Relaxed structures from a DFT study of H on N's site in GaN (P63mc)

They can include metastable forms and reference structures, such as a clean host or a free molecule. Learned potentials proposed many of the starting structures, and made any amorphous part.

A periodic cell (Ga36HN35, charge -1, net moment 1 μB), relaxed in HSE06:
72
Lattice="9.5516 0 0 4.7758 8.2719 0 0 0 10.3689" pbc="T T T"
Ga 3.185 1.823 0.037
Ga 6.418 1.82 0.032
Ga 4.801 4.572 0.022
Ga 7.999 4.598 0.015
Ga 11.152 4.584 0
Ga 12.766 7.348 0.02
Ga 6.377 7.354 0.034
Ga 9.573 7.351 0.015
H 9.052 2.566 1.302
N 3.127 1.779 1.988
N 6.487 1.788 1.986
N 4.776 4.529 1.972
N 11.121 4.545 1.963
N 7.94 4.655 1.965
N 6.382 7.296 1.972
N 9.576 7.349 1.966
N 12.754 7.3 1.967
Ga 1.373 0.88 2.618
Ga 4.811 0.913 2.596
Ga 8.225 0.902 2.646
Ga 3.166 3.622 2.599
Ga 6.409 3.645 2.592
Ga 9.492 3.652 2.631
Ga 4.796 6.38 2.592
Ga 11.154 6.41 2.595
Ga 7.972 6.455 2.611
N 11.165 6.426 4.549
N 1.628 0.895 4.61
N 4.806 0.911 4.551
N 7.98 0.892 4.617
N 3.206 3.66 4.554
N 6.393 3.665 4.552
N 9.571 3.692 4.608
N 4.803 6.407 4.556
N 7.986 6.439 4.567
Ga 3.21 1.819 5.189
Ga 6.395 1.827 5.187
Ga 9.581 1.829 5.19
Ga 4.799 4.573 5.193
Ga 7.968 4.603 5.194
Ga 11.177 4.595 5.188
Ga 6.387 7.339 5.205
Ga 9.58 7.349 5.199
Ga 12.763 7.327 5.194
N 6.377 1.833 7.145
N 9.57 1.837 7.146
N 7.956 4.604 7.138
N 11.188 4.599 7.132
N 12.758 7.322 7.146
N 3.21 1.828 7.151
N 4.796 4.575 7.151
N 6.379 7.335 7.159
N 9.575 7.347 7.156
Ga 7.971 0.899 7.746
Ga 9.572 3.699 7.72
Ga 1.611 0.91 7.77
Ga 4.796 0.914 7.804
Ga 3.204 3.661 7.794
Ga 6.39 3.663 7.798
Ga 4.795 6.412 7.797
Ga 7.976 6.432 7.798
Ga 11.166 6.424 7.798
N 9.581 3.744 9.626
N 1.609 0.915 9.722
N 7.96 0.885 9.681
N 3.205 3.663 9.748
N 4.799 6.412 9.747
N 7.976 6.447 9.743
N 11.17 6.432 9.75
N 4.797 0.925 9.761
N 6.401 3.662 9.75
Ga 9.54 1.871 10.26

A periodic cell (Ga36HN35, charge -2), relaxed in HSE06:
72
Lattice="9.5516 0 0 4.7758 8.2719 0 0 0 10.3689" pbc="T T T"
Ga 3.212 1.809 0.018
Ga 6.447 1.814 0.028
Ga 9.629 1.786 0.029
Ga 4.807 4.575 0.027
Ga 8.028 4.559 0.031
Ga 11.148 4.556 0.022
Ga 6.405 7.343 0.018
Ga 9.586 7.339 0.017
Ga 12.78 7.363 0.042
H 8.802 2.585 1.251
N 3.172 1.794 1.969
N 6.413 1.813 1.975
N 11.063 4.502 1.988
N 4.748 4.566 1.975
N 7.912 4.676 1.973
N 6.391 7.297 1.957
N 9.579 7.345 1.968
N 12.753 7.383 1.994
Ga 1.365 0.933 2.459
Ga 4.804 0.91 2.594
Ga 3.146 3.628 2.591
Ga 6.383 3.665 2.587
Ga 4.785 6.425 2.586
Ga 11.159 6.403 2.593
Ga 7.971 6.46 2.612
Ga 8.194 1.094 2.683
Ga 9.379 3.528 2.676
N 1.614 0.91 4.54
N 4.804 0.911 4.554
N 3.205 3.668 4.55
N 6.387 3.671 4.557
N 4.797 6.414 4.552
N 7.987 6.444 4.57
N 11.166 6.426 4.551
N 7.963 0.889 4.662
N 9.571 3.716 4.66
Ga 3.194 1.818 5.158
Ga 6.387 1.832 5.203
Ga 9.579 1.837 5.174
Ga 4.796 4.581 5.19
Ga 7.967 4.609 5.21
Ga 11.175 4.6 5.199
Ga 9.583 7.348 5.2
Ga 12.758 7.331 5.201
Ga 6.384 7.362 5.17
N 3.229 1.831 7.121
N 9.588 1.823 7.133
N 11.198 4.596 7.146
N 6.39 7.321 7.127
N 6.385 1.834 7.157
N 4.802 4.576 7.151
N 7.965 4.593 7.155
N 9.587 7.338 7.159
N 12.763 7.316 7.156
Ga 1.633 0.898 7.737
Ga 9.586 3.673 7.742
Ga 4.804 0.909 7.8
Ga 7.993 0.9 7.758
Ga 3.212 3.656 7.794
Ga 6.394 3.663 7.808
Ga 4.804 6.414 7.796
Ga 7.983 6.424 7.799
Ga 11.179 6.415 7.82
N 1.692 0.868 9.646
N 9.607 3.696 9.643
N 7.989 0.878 9.682
N 3.217 3.657 9.748
N 4.81 6.412 9.746
N 8.001 6.415 9.742
N 4.828 0.909 9.75
N 6.405 3.662 9.755
N 11.189 6.416 9.772

A periodic cell (Ga36HN35, charge +2), relaxed in DD-RSH-CAM:
72
Lattice="9.5516 0 0 4.7758 8.2719 0 0 0 10.3689" pbc="T T T"
N 3.182 1.844 1.948
N 6.391 1.845 1.947
N 7.965 4.583 1.948
N 11.158 4.579 1.947
N 6.367 7.349 1.949
N 12.761 7.35 1.947
H 9.532 1.804 2.019
N 4.785 4.59 1.955
N 9.562 7.349 1.958
Ga 4.79 0.912 2.598
Ga 3.206 3.68 2.611
Ga 6.367 3.681 2.609
Ga 4.788 6.415 2.61
Ga 7.971 6.434 2.597
Ga 11.153 6.437 2.598
Ga 1.764 0.818 2.665
Ga 7.827 0.83 2.657
Ga 9.561 3.882 2.674
N 4.789 0.919 4.541
N 7.974 6.434 4.541
N 11.157 6.433 4.542
N 1.601 0.919 4.552
N 7.976 0.921 4.55
N 3.198 3.676 4.551
N 6.382 3.676 4.55
N 9.563 3.673 4.556
N 4.79 6.431 4.55
Ga 3.212 1.85 5.201
Ga 6.366 1.85 5.2
Ga 9.564 1.837 5.198
Ga 4.789 4.594 5.196
Ga 7.951 4.604 5.205
Ga 11.176 4.602 5.203
Ga 6.378 7.331 5.201
Ga 12.753 7.334 5.198
Ga 9.566 7.353 5.195
N 3.196 1.835 7.143
N 6.371 1.836 7.143
N 4.784 4.59 7.142
N 7.963 4.595 7.146
N 11.156 4.594 7.145
N 6.377 7.341 7.142
N 9.561 7.348 7.142
N 12.744 7.342 7.14
N 9.56 1.834 7.152
Ga 1.619 0.902 7.744
Ga 7.949 0.903 7.742
Ga 9.559 3.693 7.746
Ga 4.785 0.91 7.779
Ga 3.198 3.675 7.779
Ga 6.371 3.675 7.78
Ga 4.784 6.423 7.779
Ga 7.973 6.433 7.78
Ga 11.148 6.433 7.779
N 1.614 0.911 9.735
N 4.79 0.918 9.737
N 7.964 0.912 9.731
N 3.198 3.675 9.735
N 6.382 3.677 9.735
N 9.564 3.685 9.74
N 4.792 6.432 9.735
N 7.976 6.434 9.737
N 11.158 6.433 9.737
Ga 9.564 1.834 10.083
Ga 3.208 1.845 10.352
Ga 6.371 1.847 10.352
Ga 4.789 4.594 10.366
Ga 7.96 4.601 10.356
Ga 11.17 4.6 10.352
Ga 6.38 7.337 10.356
Ga 12.753 7.338 10.352
Ga 9.566 7.353 10.365

A periodic cell (Ga36HN35, charge +1, net moment 1 μB), relaxed in DD-RSH-CAM:
72
Lattice="9.5516 0 0 4.7758 8.2719 0 0 0 10.3689" pbc="T T T"
Ga 4.781 4.601 0.009
Ga 7.972 4.587 0.009
Ga 11.155 4.588 0.017
Ga 9.57 7.352 0.004
Ga 12.754 7.355 0.011
H 9.887 1.443 1.546
N 3.187 1.85 1.942
N 6.352 1.866 1.95
N 6.381 7.327 1.945
N 4.753 4.608 1.965
N 7.933 4.614 1.96
N 11.106 4.571 1.977
N 9.559 7.358 1.962
N 12.752 7.408 1.974
Ga 1.708 0.841 2.585
Ga 4.779 0.917 2.599
Ga 3.169 3.686 2.609
Ga 6.348 3.702 2.61
Ga 4.775 6.442 2.605
Ga 7.974 6.435 2.604
Ga 11.146 6.44 2.606
Ga 7.859 0.943 2.682
Ga 9.481 3.744 2.691
N 1.579 0.935 4.508
N 4.779 0.929 4.545
N 7.953 0.928 4.596
N 3.184 3.692 4.555
N 6.37 3.692 4.561
N 9.551 3.713 4.617
N 4.777 6.442 4.552
N 7.969 6.447 4.553
N 11.152 6.445 4.553
Ga 3.192 1.857 5.176
Ga 6.353 1.863 5.213
Ga 9.551 1.86 5.191
Ga 4.777 4.606 5.199
Ga 7.944 4.62 5.226
Ga 11.159 4.618 5.216
Ga 12.741 7.347 5.207
Ga 6.368 7.352 5.178
Ga 9.562 7.363 5.199
N 3.201 1.843 7.121
N 9.567 1.831 7.147
N 4.779 4.597 7.15
N 6.377 7.338 7.122
N 9.562 7.351 7.149
N 6.372 1.845 7.157
N 7.961 4.594 7.17
N 11.152 4.599 7.165
N 12.741 7.348 7.154
Ga 1.628 0.9 7.725
Ga 4.784 0.915 7.778
Ga 7.96 0.913 7.76
Ga 3.191 3.677 7.785
Ga 6.366 3.682 7.796
Ga 9.56 3.678 7.771
Ga 4.784 6.433 7.784
Ga 7.972 6.435 7.784
Ga 11.151 6.435 7.799
N 1.669 0.882 9.668
N 4.807 0.917 9.733
N 7.98 0.918 9.735
N 3.194 3.676 9.742
N 6.377 3.684 9.748
N 4.792 6.439 9.741
N 7.989 6.42 9.737
N 9.57 3.649 9.758
N 11.164 6.428 9.757
Ga 9.623 1.782 10.175
Ga 3.219 1.838 10.347
Ga 6.385 1.849 10.361
Ga 6.397 7.333 10.356

A periodic cell (Ga36HN35), relaxed in DD-RSH-CAM:
72
Lattice="9.5516 0 0 4.7758 8.2719 0 0 0 10.3689" pbc="T T T"
Ga 9.707 1.706 0.094
N 3.205 1.821 1.917
N 6.347 1.83 1.932
N 4.765 4.579 1.948
N 7.93 4.644 1.94
N 6.386 7.306 1.912
N 9.574 7.336 1.945
N 11.121 4.549 1.964
N 12.755 7.358 1.954
Ga 1.515 0.927 2.372
Ga 4.764 0.899 2.578
Ga 3.184 3.644 2.585
Ga 6.373 3.672 2.582
Ga 4.798 6.42 2.577
Ga 11.157 6.417 2.594
Ga 7.961 6.46 2.583
Ga 7.855 0.892 2.654
H 8.77 2.347 2.651
Ga 9.483 3.832 2.704
N 1.562 0.935 4.422
N 4.789 0.908 4.53
N 3.199 3.672 4.537
N 6.394 3.664 4.542
N 4.789 6.416 4.529
N 7.975 6.435 4.538
N 11.166 6.423 4.546
N 7.957 0.889 4.579
N 9.573 3.721 4.619
Ga 3.174 1.822 5.124
Ga 6.372 7.368 5.125
Ga 6.37 1.832 5.2
Ga 9.558 1.844 5.159
Ga 4.797 4.579 5.174
Ga 7.96 4.607 5.221
Ga 11.178 4.598 5.218
Ga 9.571 7.343 5.179
Ga 12.757 7.327 5.197
N 3.212 1.816 7.086
N 6.396 1.815 7.147
N 9.583 1.807 7.112
N 4.799 4.568 7.127
N 6.39 7.321 7.085
N 9.582 7.325 7.129
N 12.757 7.325 7.146
N 7.981 4.566 7.164
N 11.166 4.57 7.165
Ga 1.632 0.883 7.724
Ga 4.798 0.893 7.753
Ga 8.003 0.898 7.781
Ga 3.209 3.646 7.765
Ga 9.577 3.625 7.796
Ga 6.386 3.653 7.784
Ga 4.803 6.408 7.758
Ga 7.984 6.415 7.758
Ga 11.169 6.408 7.791
N 1.707 0.842 9.641
N 4.837 0.889 9.705
N 8.031 0.901 9.745
N 3.216 3.649 9.721
N 6.398 3.653 9.735
N 4.809 6.405 9.713
N 8.015 6.389 9.707
N 11.182 6.396 9.747
N 9.587 3.585 9.772
Ga 3.243 1.805 10.331
Ga 6.421 1.811 10.348
Ga 6.42 7.3 10.332
Ga 11.159 4.545 10.364
Ga 4.802 4.571 10.362
Ga 8.003 4.557 10.361
Ga 9.588 7.327 10.355
Ga 12.775 7.336 10.357

A periodic cell (Ga36HN35, charge -1, net moment 1 μB), relaxed in DD-RSH-CAM:
72
Lattice="9.5516 0 0 4.7758 8.2719 0 0 0 10.3689" pbc="T T T"
Ga 3.187 1.825 0.034
Ga 6.417 1.821 0.029
Ga 4.802 4.574 0.021
Ga 7.999 4.598 0.015
Ga 12.767 7.348 0.02
Ga 6.378 7.354 0.033
Ga 9.573 7.351 0.015
H 9.034 2.568 1.299
N 3.133 1.783 1.986
N 6.479 1.792 1.984
N 4.776 4.532 1.972
N 11.122 4.544 1.962
N 7.94 4.654 1.966
N 6.384 7.294 1.972
N 9.576 7.347 1.967
N 12.754 7.3 1.967
Ga 1.395 0.874 2.623
Ga 4.81 0.91 2.597
Ga 8.206 0.9 2.649
Ga 3.168 3.624 2.599
Ga 6.407 3.647 2.592
Ga 9.493 3.66 2.634
Ga 4.796 6.382 2.593
Ga 11.154 6.41 2.595
Ga 7.973 6.453 2.612
N 1.63 0.894 4.615
N 4.806 0.91 4.552
N 7.979 0.891 4.62
N 3.206 3.661 4.555
N 6.393 3.665 4.554
N 9.571 3.692 4.609
N 4.803 6.407 4.557
N 7.987 6.438 4.568
N 11.165 6.425 4.55
Ga 3.211 1.819 5.189
Ga 6.394 1.826 5.187
Ga 9.58 1.827 5.188
Ga 4.799 4.573 5.193
Ga 7.968 4.602 5.196
Ga 11.177 4.595 5.189
Ga 6.388 7.337 5.207
Ga 9.58 7.348 5.199
Ga 12.762 7.326 5.196
N 6.377 1.833 7.145
N 9.57 1.836 7.146
N 7.956 4.603 7.139
N 11.188 4.598 7.133
N 12.758 7.322 7.148
N 3.211 1.829 7.151
N 4.796 4.575 7.152
N 6.38 7.334 7.161
N 9.575 7.346 7.157
Ga 7.971 0.899 7.744
Ga 9.573 3.698 7.718
Ga 1.612 0.91 7.768
Ga 4.796 0.914 7.803
Ga 3.204 3.662 7.793
Ga 6.389 3.663 7.797
Ga 4.795 6.412 7.797
Ga 7.977 6.431 7.798
Ga 11.166 6.423 7.798
N 9.582 3.745 9.625
N 1.613 0.914 9.721
N 7.959 0.885 9.681
N 3.206 3.664 9.748
N 4.8 6.413 9.747
N 7.977 6.447 9.744
N 4.798 0.923 9.76
N 6.401 3.664 9.75
N 11.171 6.433 9.75
Ga 9.541 1.871 10.245
Ga 11.153 4.585 10.367

A periodic cell (Ga36HN35, charge -2), relaxed in DD-RSH-CAM:
72
Lattice="9.5516 0 0 4.7758 8.2719 0 0 0 10.3689" pbc="T T T"
Ga 3.213 1.81 0.016
Ga 6.444 1.815 0.026
Ga 9.623 1.788 0.011
Ga 4.807 4.576 0.026
Ga 8.027 4.559 0.03
Ga 11.149 4.558 0.018
Ga 6.405 7.343 0.018
Ga 9.585 7.339 0.016
Ga 12.78 7.363 0.039
H 8.783 2.585 1.253
N 3.177 1.797 1.967
N 6.407 1.816 1.974
N 11.07 4.505 1.984
N 4.751 4.566 1.975
N 7.915 4.673 1.975
N 6.393 7.295 1.958
N 9.579 7.344 1.968
N 12.755 7.379 1.992
Ga 1.387 0.925 2.471
Ga 4.804 0.908 2.595
Ga 3.151 3.63 2.592
Ga 6.385 3.666 2.588
Ga 4.787 6.424 2.587
Ga 11.159 6.404 2.594
Ga 7.973 6.457 2.613
Ga 8.177 1.086 2.682
Ga 9.387 3.541 2.677
N 1.615 0.909 4.548
N 4.804 0.91 4.555
N 3.205 3.669 4.552
N 6.388 3.671 4.559
N 4.798 6.414 4.554
N 7.987 6.444 4.571
N 11.167 6.426 4.552
N 7.962 0.888 4.661
N 9.571 3.717 4.661
Ga 3.196 1.819 5.16
Ga 6.387 1.832 5.203
Ga 9.577 1.837 5.172
Ga 4.797 4.581 5.19
Ga 7.968 4.609 5.212
Ga 11.175 4.6 5.199
Ga 9.583 7.348 5.201
Ga 12.757 7.331 5.2
Ga 6.385 7.359 5.173
N 3.229 1.831 7.123
N 9.587 1.823 7.131
N 11.198 4.596 7.147
N 6.389 7.321 7.13
N 6.384 1.834 7.157
N 4.802 4.576 7.152
N 7.965 4.593 7.157
N 9.587 7.338 7.16
N 12.763 7.315 7.156
Ga 1.633 0.899 7.737
Ga 9.586 3.673 7.739
Ga 4.804 0.909 7.799
Ga 7.992 0.9 7.754
Ga 3.212 3.657 7.793
Ga 6.394 3.663 7.807
Ga 4.804 6.414 7.795
Ga 7.983 6.424 7.8
Ga 11.179 6.416 7.818
N 1.691 0.87 9.648
N 9.607 3.697 9.642
N 4.827 0.909 9.75
N 7.984 0.877 9.679
N 3.218 3.658 9.747
N 4.81 6.413 9.746
N 8 6.416 9.743
N 6.404 3.663 9.755
N 11.189 6.418 9.772

A periodic cell (Ga36HN35, charge -2, net moment 2 μB), relaxed in DD-RSH-CAM:
72
Lattice="9.5516 0 0 4.7758 8.2719 0 0 0 10.3689" pbc="T T T"
Ga 3.201 1.825 0.037
Ga 6.434 1.813 0.043
Ga 9.564 1.858 0.022
Ga 4.82 4.579 0.028
Ga 8.021 4.568 0.04
Ga 11.175 4.584 0.006
Ga 9.577 7.346 0.018
Ga 12.771 7.347 0.017
Ga 6.392 7.362 0.039
H 8.607 2.468 1.273
N 3.212 1.813 1.976
N 6.39 1.792 1.996
N 4.812 4.572 1.977
N 7.997 4.616 1.988
N 11.178 4.601 1.952
N 6.391 7.35 1.977
N 9.569 7.341 1.97
N 12.741 7.307 1.961
Ga 1.374 1.033 2.549
Ga 4.788 0.904 2.606
Ga 8.129 0.929 2.614
Ga 9.606 3.522 2.584
Ga 3.198 3.648 2.583
Ga 6.427 3.646 2.59
Ga 4.805 6.432 2.587
Ga 7.969 6.439 2.605
Ga 11.155 6.419 2.597
N 1.618 0.908 4.589
N 4.793 0.906 4.568
N 7.957 0.892 4.625
N 3.213 3.67 4.551
N 6.393 3.664 4.559
N 9.572 3.687 4.603
N 4.799 6.417 4.556
N 7.983 6.435 4.568
N 11.16 6.425 4.559
Ga 3.196 1.825 5.18
Ga 6.383 1.825 5.196
Ga 9.57 1.828 5.174
Ga 4.805 4.582 5.186
Ga 7.982 4.594 5.186
Ga 11.17 4.586 5.183
Ga 9.573 7.345 5.202
Ga 12.756 7.333 5.194
Ga 6.388 7.355 5.181
N 3.212 1.83 7.145
N 9.571 1.827 7.138
N 4.805 4.578 7.149
N 7.967 4.593 7.144
N 11.189 4.591 7.135
N 6.386 7.333 7.146
N 12.76 7.316 7.147
N 6.377 1.831 7.154
N 9.573 7.341 7.16
Ga 9.58 3.677 7.745
Ga 1.612 0.909 7.771
Ga 4.796 0.911 7.805
Ga 7.979 0.897 7.757
Ga 3.213 3.663 7.791
Ga 6.397 3.66 7.802
Ga 4.802 6.416 7.795
Ga 7.976 6.422 7.804
Ga 11.167 6.418 7.797
N 1.638 0.905 9.704
N 7.973 0.873 9.68
N 3.229 3.667 9.74
N 9.606 3.72 9.657
N 4.813 6.414 9.744
N 11.173 6.429 9.742
N 4.81 0.916 9.754
N 6.412 3.659 9.753
N 7.984 6.425 9.752

A periodic cell (Ga36HN35, charge +1, atomic moments summing to 0.6 μB), relaxed in r2SCAN:
72
Lattice="9.5516 0 0 4.7758 8.2719 0 0 0 10.3689" pbc="T T T"
Ga 3.181 1.851 0.02
Ga 6.378 1.853 0.013
Ga 4.781 4.598 0.011
Ga 6.364 7.368 0.011
Ga 9.559 7.368 0.007
H 9.404 2.349 1.546
N 7.943 4.618 1.944
N 11.156 4.591 1.94
N 3.139 1.812 1.98
N 6.432 1.818 1.974
N 4.775 4.563 1.964
N 6.37 7.318 1.961
N 12.752 7.325 1.951
N 9.56 7.356 1.962
Ga 4.784 0.918 2.606
Ga 3.183 3.656 2.609
Ga 6.375 3.667 2.606
Ga 9.542 3.8 2.578
Ga 4.787 6.399 2.607
Ga 7.968 6.444 2.606
Ga 11.144 6.435 2.6
Ga 1.585 0.833 2.68
Ga 7.965 0.832 2.668
N 9.559 3.657 4.504
N 11.153 6.433 4.545
N 1.619 0.903 4.609
N 4.789 0.922 4.551
N 7.966 0.91 4.589
N 3.194 3.67 4.554
N 6.375 3.674 4.552
N 4.789 6.428 4.556
N 7.975 6.435 4.552
Ga 3.209 1.841 5.213
Ga 6.368 1.845 5.206
Ga 9.568 1.829 5.194
Ga 4.784 4.592 5.199
Ga 7.96 4.596 5.181
Ga 11.16 4.594 5.178
Ga 6.379 7.329 5.221
Ga 12.75 7.33 5.211
Ga 9.564 7.358 5.199
N 9.554 1.855 7.148
N 4.779 4.596 7.149
N 7.953 4.609 7.125
N 11.156 4.607 7.122
N 9.556 7.362 7.147
N 3.19 1.841 7.162
N 6.367 1.843 7.154
N 6.367 7.354 7.165
N 12.745 7.353 7.154
Ga 9.554 3.715 7.732
Ga 1.597 0.924 7.776
Ga 4.779 0.923 7.802
Ga 7.957 0.922 7.763
Ga 3.188 3.68 7.785
Ga 6.371 3.682 7.785
Ga 4.78 6.428 7.796
Ga 7.966 6.444 7.783
Ga 11.146 6.443 7.777
N 7.972 0.94 9.738
N 3.188 3.684 9.739
N 6.378 3.687 9.74
N 9.556 3.764 9.674
N 4.784 6.438 9.747
N 7.96 6.468 9.735
N 11.156 6.464 9.732
N 1.573 0.949 9.76
N 4.78 0.939 9.758
Ga 9.54 1.933 10.206
Ga 11.163 4.628 10.349
Ga 7.953 4.634 10.358
Ga 12.752 7.365 10.365
